Relaxed structures: CuCd2GaS4

In CuCd2GaS4, every S atom was replaced by Se or Te. Each began in the structure of CuCd2GaS4, and the atoms and the lattice relaxed within its symmetry.

CuCd2GaS4 (I-4), relaxed in HSE06 (our DFT code):
{"group": "I-4", "cell": {"a": 5.63, "c": 11.101}, "sites": [["Cd", "2b", 0, 0, 0.5], ["Cd", "2d", 0, 0.5, 0.75], ["Cu", "2a", 0, 0, 0], ["Ga", "2c", 0, 0.5, 0.25], ["S", "8g", 0.2154, 0.2545, 0.1261]]}

CuCd2GaS4 (I-4), relaxed in PBEsol (our DFT code):
{"group": "I-4", "cell": {"a": 5.576, "c": 10.925}, "sites": [["Cd", "2b", 0, 0, 0.5], ["Cd", "2d", 0, 0.5, 0.75], ["Cu", "2a", 0, 0, 0], ["Ga", "2c", 0, 0.5, 0.25], ["S", "8g", 0.2133, 0.2494, 0.1237]]}

CuCd2GaS4 (I-4), relaxed in LDA (VASP):
{"group": "I-4", "cell": {"a": 5.529, "c": 10.831}, "sites": [["Cd", "2b", 0, 0, 0.5], ["Cd", "2d", 0, 0.5, 0.75], ["Cu", "2a", 0, 0, 0], ["Ga", "2c", 0, 0.5, 0.25], ["S", "8g", 0.2129, 0.2491, 0.1236]]}

CuCd2GaS4 (I-4), relaxed in OFR2 (VASP):
{"group": "I-4", "cell": {"a": 5.595, "c": 10.942}, "sites": [["Cd", "2b", 0, 0, 0.5], ["Cd", "2d", 0, 0.5, 0.75], ["Cu", "2a", 0, 0, 0], ["Ga", "2c", 0, 0.5, 0.25], ["S", "8g", 0.2122, 0.2508, 0.1243]]}

CuCd2GaS4 (I-4), relaxed in HSE12s (our DFT code):
{"group": "I-4", "cell": {"a": 5.627, "c": 11.122}, "sites": [["Cd", "2b", 0, 0, 0.5], ["Cd", "2d", 0, 0.5, 0.75], ["Cu", "2a", 0, 0, 0], ["Ga", "2c", 0, 0.5, 0.25], ["S", "8g", 0.2163, 0.256, 0.1268]]}

CuCd2GaSe4 (I-4), relaxed in PBEsol (our DFT code):
{"group": "I-4", "cell": {"a": 5.849, "c": 11.491}, "sites": [["Cd", "2b", 0, 0, 0.5], ["Cd", "2d", 0, 0.5, 0.75], ["Cu", "2a", 0, 0, 0], ["Ga", "2c", 0, 0.5, 0.25], ["Se", "8g", 0.2165, 0.2479, 0.1228]]}

CuCd2GaSe4 (I-4), relaxed in r2SCAN (our DFT code):
{"group": "I-4", "cell": {"a": 5.892, "c": 11.563}, "sites": [["Cd", "2b", 0, 0, 0.5], ["Cd", "2d", 0, 0.5, 0.75], ["Cu", "2a", 0, 0, 0], ["Ga", "2c", 0, 0.5, 0.25], ["Se", "8g", 0.2157, 0.2502, 0.1239]]}

CuCd2GaSe4 (I-4), relaxed in OFR2 (VASP):
{"group": "I-4", "cell": {"a": 5.856, "c": 11.484}, "sites": [["Cd", "2b", 0, 0, 0.5], ["Cd", "2d", 0, 0.5, 0.75], ["Cu", "2a", 0, 0, 0], ["Ga", "2c", 0, 0.5, 0.25], ["Se", "8g", 0.2154, 0.2491, 0.1233]]}

CuCd2GaSe4 (I-4), relaxed in HSE12s (our DFT code):
{"group": "I-4", "cell": {"a": 5.897, "c": 11.672}, "sites": [["Cd", "2b", 0, 0, 0.5], ["Cd", "2d", 0, 0.5, 0.75], ["Cu", "2a", 0, 0, 0], ["Ga", "2c", 0, 0.5, 0.25], ["Se", "8g", 0.2187, 0.2539, 0.1256]]}

CuCd2GaTe4 (I-4), relaxed in PBEsol (our DFT code):
{"group": "I-4", "cell": {"a": 6.263, "c": 12.33}, "sites": [["Cd", "2b", 0, 0, 0.5], ["Cd", "2d", 0, 0.5, 0.75], ["Cu", "2a", 0, 0, 0], ["Ga", "2c", 0, 0.5, 0.25], ["Te", "8g", 0.2203, 0.2447, 0.1212]]}

CuCd2GaTe4 (I-4), relaxed in r2SCAN (our DFT code):
{"group": "I-4", "cell": {"a": 6.321, "c": 12.432}, "sites": [["Cd", "2b", 0, 0, 0.5], ["Cd", "2d", 0, 0.5, 0.75], ["Cu", "2a", 0, 0, 0], ["Ga", "2c", 0, 0.5, 0.25], ["Te", "8g", 0.2194, 0.2466, 0.122]]}

CuCd2GaTe4 (I-4), relaxed in LDA (VASP):
{"group": "I-4", "cell": {"a": 6.203, "c": 12.223}, "sites": [["Cd", "2b", 0, 0, 0.5], ["Cd", "2d", 0, 0.5, 0.75], ["Cu", "2a", 0, 0, 0], ["Ga", "2c", 0, 0.5, 0.25], ["Te", "8g", 0.2206, 0.2444, 0.1211]]}

CuCd2GaTe4 (I-4), relaxed in OFR2 (VASP):
{"group": "I-4", "cell": {"a": 6.266, "c": 12.32}, "sites": [["Cd", "2b", 0, 0, 0.5], ["Cd", "2d", 0, 0.5, 0.75], ["Cu", "2a", 0, 0, 0], ["Ga", "2c", 0, 0.5, 0.25], ["Te", "8g", 0.2193, 0.2457, 0.1217]]}

CuCd2GaTe4 (I-4), relaxed in HSE12s (our DFT code):
{"group": "I-4", "cell": {"a": 6.328, "c": 12.521}, "sites": [["Cd", "2b", 0, 0, 0.5], ["Cd", "2d", 0, 0.5, 0.75], ["Cu", "2a", 0, 0, 0], ["Ga", "2c", 0, 0.5, 0.25], ["Te", "8g", 0.2215, 0.2499, 0.1236]]}

CuCd2GaSe4 (I-4), held on the lattice of CuCd2GaS4, relaxed in HSE06 (our DFT code):
{"group": "I-4", "cell": {"a": 5.631, "c": 11.102}, "sites": [["Cd", "2b", 0, 0, 0.5], ["Cd", "2d", 0, 0.5, 0.75], ["Cu", "2a", 0, 0, 0], ["Ga", "2c", 0, 0.5, 0.25], ["Se", "8g", 0.2172, 0.2494, 0.1237]]}

CuCd2GaSe4 (I-4), held on the lattice of CuCd2GaS4, relaxed in PBEsol (our DFT code):
{"group": "I-4", "cell": {"a": 5.576, "c": 10.925}, "sites": [["Cd", "2b", 0, 0, 0.5], ["Cd", "2d", 0, 0.5, 0.75], ["Cu", "2a", 0, 0, 0], ["Ga", "2c", 0, 0.5, 0.25], ["Se", "8g", 0.2167, 0.2467, 0.1224]]}

CuCd2GaSe4 (I-4), held on the lattice of CuCd2GaS4, relaxed in r2SCAN (our DFT code):
{"group": "I-4", "cell": {"a": 5.623, "c": 10.995}, "sites": [["Cd", "2b", 0, 0, 0.5], ["Cd", "2d", 0, 0.5, 0.75], ["Cu", "2a", 0, 0, 0], ["Ga", "2c", 0, 0.5, 0.25], ["Se", "8g", 0.2157, 0.2482, 0.1231]]}

CuCd2GaSe4 (I-4), held on the lattice of CuCd2GaS4, relaxed in OFR2 (VASP):
{"group": "I-4", "cell": {"a": 5.595, "c": 10.943}, "sites": [["Cd", "2b", 0, 0, 0.5], ["Cd", "2d", 0, 0.5, 0.75], ["Cu", "2a", 0, 0, 0], ["Ga", "2c", 0, 0.5, 0.25], ["Se", "8g", 0.2155, 0.2476, 0.1228]]}

CuCd2GaSe4 (I-4), held on the lattice of CuCd2GaS4, relaxed in HSE12s (our DFT code):
{"group": "I-4", "cell": {"a": 5.627, "c": 11.122}, "sites": [["Cd", "2b", 0, 0, 0.5], ["Cd", "2d", 0, 0.5, 0.75], ["Cu", "2a", 0, 0, 0], ["Ga", "2c", 0, 0.5, 0.25], ["Se", "8g", 0.2175, 0.2502, 0.1241]]}
